Relaxed structures: GeSi6C6Sn

One point defect at a time was put into GeSi6C6Sn: C vacancy (site 4 of 6); Si vacancy (site 5 of 6). The perfect cell has 28 atoms. Its lattice was held, and the atoms relaxed.

A neutral C vacancy (site 4 of 6) in GeSi6C6Sn (Cm), 28-atom cell, relaxed in r2SCAN:
27
Lattice="0 -6.4311 0 7.1544 -1.6078 -0.0062 -3.0188 3.2155 7.4492" pbc="T T T"
Si 5.956 -3.216 0.103
C 7.053 -4.847 0.168
C 7.054 -1.587 0.235
Si 5.996 -6.43 0.408
C 2.645 -4.848 0.876
C 2.634 -1.581 0.892
Si 1.599 -3.216 1.062
Si 1.582 0.002 1.152
C 5.039 -3.21 2.008
C 5.049 -6.432 2.123
Si 3.995 -4.804 2.299
Si 3.992 -1.621 2.298
Ge 0.779 -3.211 3.153
Ge 0.879 -0.002 3.347
Si -0.793 -1.591 3.415
Si -0.777 -4.838 3.499
C 3.359 -4.788 4.121
C 3.378 -1.633 4.128
Si 2.429 -3.21 4.677
Si 2.625 0.005 4.899
C -0.904 -1.632 5.306
C -0.941 1.623 5.359
Sn -2.278 -3.203 5.692
Sn -2.241 -0.026 5.66
C 1.662 -3.223 6.45
Si 0.507 -1.655 6.61
Si 0.497 1.649 6.63

A neutral C vacancy (site 4 of 6) in GeSi6C6Sn (Cm), 28-atom cell, relaxed in PBEsol:
27
Lattice="0 -6.4133 0 7.146 -1.6033 -0.0071 -3.0162 3.2067 7.4497" pbc="T T T"
Si 5.944 -3.207 0.122
C 7.041 -4.829 0.177
C -0.102 0.016 0.252
Si 5.987 -6.412 0.414
C 2.645 -4.832 0.861
C 2.635 -1.58 0.878
Si 1.606 -3.207 1.052
Si 1.59 0.002 1.14
C 5.024 -3.201 1.995
C 5.03 -6.414 2.116
Si 3.978 -4.792 2.296
Si 3.975 -1.616 2.294
Ge 0.785 -3.201 3.153
Si -0.815 -1.582 3.408
Ge 0.894 -0.003 3.351
Si -0.798 -4.829 3.493
C 3.35 -4.781 4.122
C 3.37 -1.623 4.128
Si 2.434 -3.202 4.691
Si 2.617 0.005 4.934
C -0.894 -1.626 5.301
C -0.933 1.617 5.357
Sn -2.272 -3.193 5.699
Sn -2.239 -0.026 5.667
C 1.664 -3.215 6.453
Si 0.523 -1.637 6.6
Si 0.513 1.63 6.62

A neutral Si vacancy (site 5 of 6) in GeSi6C6Sn (Cm), 28-atom cell, relaxed in r2SCAN:
27
Lattice="0 -6.4311 0 7.1544 -1.6078 -0.0062 -3.0188 3.2155 7.4492" pbc="T T T"
C -0.056 -3.279 0.207
C 0.012 -0.049 0.31
Si 6.033 -6.492 0.409
Si 6.057 -3.265 0.368
C 2.756 -4.871 0.889
C 2.726 -1.671 0.882
Si 1.673 -3.275 1.092
Si 1.727 -0.053 1.284
C 5.073 -6.508 2.083
C 5.131 -3.249 2.099
Si 4.101 -4.868 2.331
Si 4.038 -1.676 2.293
Ge 0.761 -3.254 3.152
Si -0.63 -1.375 3.436
Ge -0.565 1.176 3.42
C 3.369 -1.677 4.122
C 3.398 -4.872 4.153
Si 2.412 -0.054 4.413
Si 2.44 -3.282 4.653
C -0.847 -1.628 5.309
C -0.86 1.513 5.377
Sn -2.146 -3.276 5.663
Sn -2.245 -0.056 5.678
C 1.68 -0.049 6.337
C 1.7 -3.282 6.435
Si 0.584 -1.658 6.581
Si 0.574 1.544 6.593

A neutral Si vacancy (site 5 of 6) in GeSi6C6Sn (Cm), 28-atom cell, relaxed in PBEsol:
27
Lattice="0 -6.4133 0 7.146 -1.6033 -0.0071 -3.0162 3.2067 7.4497" pbc="T T T"
C -0.055 -3.27 0.211
C 0.012 -0.048 0.314
Si 6.026 -6.475 0.412
Si 6.048 -3.256 0.369
C 2.752 -4.861 0.884
C 2.72 -1.663 0.876
Si 1.677 -3.267 1.083
Si 1.72 -0.053 1.283
C 5.063 -6.489 2.084
C 5.12 -3.24 2.097
Si 4.089 -4.856 2.331
Si 4.026 -1.67 2.294
Ge 0.763 -3.242 3.15
Si -0.629 -1.364 3.426
Ge -0.564 1.168 3.412
C 3.361 -1.672 4.122
C 3.391 -4.862 4.155
Si 2.397 -0.055 4.424
Si 2.441 -3.274 4.662
C -0.838 -1.623 5.303
C -0.852 1.508 5.371
Sn -2.144 -3.267 5.665
Sn -2.246 -0.056 5.679
C 1.684 -0.049 6.34
C 1.701 -3.273 6.439
Si 0.587 -1.655 6.581
Si 0.578 1.541 6.594
